Relaxed structures: Ba2ZnBi2

In Ba2ZnBi2, every Ba atom was replaced by Ca or Sr. Each began in the structure of Ba2ZnBi2, and the atoms and the lattice relaxed within its symmetry.

Ba2ZnBi2 (Ibam), relaxed in PBE (GPAW):
{"group": "Ibam", "cell": {"a": 7.388, "b": 14.533, "c": 7.196}, "sites": [["Ba", "8j", 0.2077, 0.1345, 0], ["Bi", "8j", 0.2089, 0.3864, 0], ["Zn", "4b", 0, 0.5, 0.25]]}

Ba2ZnBi2 (Ibam), relaxed in PBE+D3 (CP2K):
{"group": "Ibam", "cell": {"a": 7.382, "b": 14.488, "c": 7.194}, "sites": [["Ba", "8j", 0.205, 0.1342, 0], ["Bi", "8j", 0.2101, 0.3844, 0], ["Zn", "4b", 0, 0.5, 0.25]]}

Ca2ZnBi2 (Ibam), relaxed in PBE+D3 (CP2K):
{"group": "Ibam", "cell": {"a": 6.803, "b": 13.257, "c": 6.665}, "sites": [["Bi", "8j", 0.2311, 0.372, 0], ["Ca", "8j", 0.2075, 0.129, 0], ["Zn", "4b", 0, 0.5, 0.25]]}

Sr2ZnBi2 (Ibam), relaxed in PBE (GPAW):
{"group": "Ibam", "cell": {"a": 7.083, "b": 13.924, "c": 6.964}, "sites": [["Bi", "8j", 0.2177, 0.3807, 0], ["Sr", "8j", 0.2065, 0.1338, 0], ["Zn", "4b", 0, 0.5, 0.25]]}

Sr2ZnBi2 (Ibam), relaxed in PBE+D3 (CP2K):
{"group": "Ibam", "cell": {"a": 7.056, "b": 13.849, "c": 6.947}, "sites": [["Bi", "8j", 0.2204, 0.3783, 0], ["Sr", "8j", 0.2069, 0.1325, 0], ["Zn", "4b", 0, 0.5, 0.25]]}

Sr2ZnBi2 (Ibam), held on the lattice of Ba2ZnBi2, relaxed in PBE (GPAW):
{"group": "Ibam", "cell": {"a": 7.387, "b": 14.532, "c": 7.196}, "sites": [["Bi", "8j", 0.2128, 0.3838, 0], ["Sr", "8j", 0.2096, 0.1329, 0], ["Zn", "4b", 0, 0.5, 0.25]]}

Sr2ZnBi2 (Ibam), held on the lattice of Ba2ZnBi2, relaxed in PBE+D3 (CP2K):
{"group": "Ibam", "cell": {"a": 7.381, "b": 14.486, "c": 7.194}, "sites": [["Bi", "8j", 0.215, 0.3816, 0], ["Sr", "8j", 0.2077, 0.1326, 0], ["Zn", "4b", 0, 0.5, 0.25]]}
